Relaxed structures: Ga2AlPAs2

In Ga2AlPAs2, a fraction x of the Ga atoms was replaced by In. Every composition used one cell of 12 atoms with 4 of these sites, and the atoms and the lattice relaxed.

InGa3Al2P2As4 (P1), relaxed in r2SCAN (our DFT code):
12
Lattice="2.4113 4.0095 -5.128 2.4117 -4.0105 -5.1286 -6.6478 2.0053 -0.0074" pbc="T T T"
Ga 1.788 2.003 -8.495
P 1.214 0.008 -7.275
Al -1.133 0 -6.83
As -1.677 -2.015 -5.563
As -1.824 2.012 -5.572
Ga 2.37 0.004 -5.178
As 1.777 -1.913 -3.785
As 1.766 1.914 -3.769
Ga -0.667 2.005 -3.386
P -1.282 -0.009 -2.25
Al -3.576 -0.001 -1.725
In -0.026 -0.002 -0.05

InGa3Al2P2As4 (P1), relaxed in PBEsol (our DFT code):
12
Lattice="2.407 4.0017 -5.1186 2.4072 -4.0025 -5.1191 -6.6348 2.0013 -0.007" pbc="T T T"
Ga 1.784 1.999 -8.475
P 1.215 0.008 -7.264
Al -1.127 0.002 -6.818
As -1.824 2.008 -5.558
As -1.675 -2.01 -5.549
Ga 2.363 0.004 -5.173
As 1.773 -1.909 -3.781
As 1.761 1.91 -3.765
Ga -0.667 2.002 -3.377
P -1.274 -0.009 -2.245
Al -3.566 -0.003 -1.721
In -0.028 -0.002 -0.051

InGa3Al2P2As4 (P1), relaxed in LDA (CP2K):
12
Lattice="2.3903 3.9739 -5.0826 2.3907 -3.9749 -5.0832 -6.5885 1.9876 -0.0067" pbc="T T T"
Ga 1.772 1.985 -8.415
P 1.203 0.007 -7.212
Al -1.121 0.001 -6.77
As -1.662 -1.997 -5.514
As -1.808 1.994 -5.522
Ga 2.347 0.004 -5.138
As 1.763 -1.895 -3.751
As 1.75 1.896 -3.737
Ga -0.662 1.988 -3.353
P -1.269 -0.009 -2.228
Al -3.542 -0.003 -1.708
In -0.027 -0.002 -0.049

InGaAlPAs2 (Cm), relaxed in r2SCAN (our DFT code):
{"group": "Cm", "cell": {"a": 13.446, "b": 4.063, "c": 5.757, "beta": 115.35}, "sites": [["Al", "2a", 0.1688, 0.5, 0.6731], ["As", "2a", 0.0077, 0.5, 0.7705], ["As", "2a", 0.159, 0, 0.4224], ["Ga", "2a", 0.4979, 0.5, 0.003], ["In", "2a", 0.3333, 0, 0.3238], ["P", "2a", 0.3333, 0.5, 0.0571]]}

InGaAlPAs2 (Cm), relaxed in PBEsol (our DFT code):
{"group": "Cm", "cell": {"a": 13.414, "b": 4.055, "c": 5.741, "beta": 115.33}, "sites": [["Al", "2a", 0.169, 0.5, 0.6735], ["As", "2a", 0.0074, 0.5, 0.7702], ["As", "2a", 0.1591, 0, 0.4218], ["Ga", "2a", 0.4976, 0.5, 0.0026], ["In", "2a", 0.3333, 0, 0.3236], ["P", "2a", 0.3334, 0.5, 0.0584]]}

InGaAlPAs2 (started in Cm), relaxed in LDA (CP2K):
12
Lattice="2.431 4.0268 -5.1564 2.4311 -4.0268 -5.1564 -6.6619 2.0135 0.0111" pbc="T T T"
In 1.808 2.013 -8.541
P 1.161 -0.001 -7.17
Al -1.164 0 -6.877
As -1.858 -2.013 -5.686
As -1.858 2.013 -5.686
Ga 2.417 0.001 -5.194
As -4.725 0.001 -3.881
As -4.725 4.027 -3.881
In -0.623 2.013 -3.385
P -1.27 -0.001 -2.014
Al -3.595 0 -1.721
Ga -0.014 0.001 -0.038

In3GaAl2P2As4 (P1), relaxed in r2SCAN (our DFT code):
12
Lattice="2.4763 4.1199 -5.2636 2.477 -4.1202 -5.2635 -6.8073 2.0606 0.0018" pbc="T T T"
In 1.838 2.054 -8.716
P 1.194 0.006 -7.322
Al -1.17 -0.004 -7.013
As -1.775 -2.067 -5.815
As -1.912 2.067 -5.832
Ga 2.467 0.004 -5.301
As -4.865 0.1 -3.916
As -4.868 4.024 -3.895
In -0.677 2.064 -3.476
P -1.374 -0.007 -2.167
Al -3.688 0.004 -1.776
In -0.01 -0.002 -0.028

In3GaAl2P2As4 (P1), relaxed in PBEsol (our DFT code):
12
Lattice="2.4687 4.1104 -5.247 2.4693 -4.1106 -5.2469 -6.7884 2.0557 0.0007" pbc="T T T"
In 1.832 2.049 -8.687
P 1.193 0.006 -7.305
Al -1.165 -0.002 -6.991
As -1.772 -2.062 -5.793
As -1.909 2.061 -5.81
Ga 2.456 0.004 -5.287
As -4.854 0.099 -3.907
As -4.86 4.014 -3.886
In -0.678 2.06 -3.465
P -1.364 -0.007 -2.161
Al -3.675 0.002 -1.769
In -0.011 -0.002 -0.027

In3GaAl2P2As4 (P1), relaxed in LDA (CP2K):
12
Lattice="2.4516 4.0818 -5.2102 2.4522 -4.082 -5.2101 -6.7419 2.0415 0.0004" pbc="T T T"
In 1.82 2.034 -8.628
P 1.182 0.006 -7.253
Al -1.158 -0.002 -6.941
As -1.759 -2.047 -5.756
As -1.894 2.047 -5.772
Ga 2.44 0.004 -5.251
As -4.819 0.099 -3.877
As -4.824 3.986 -3.857
In -0.671 2.046 -3.441
P -1.358 -0.007 -2.146
Al -3.651 0.002 -1.756
In -0.012 -0.002 -0.027
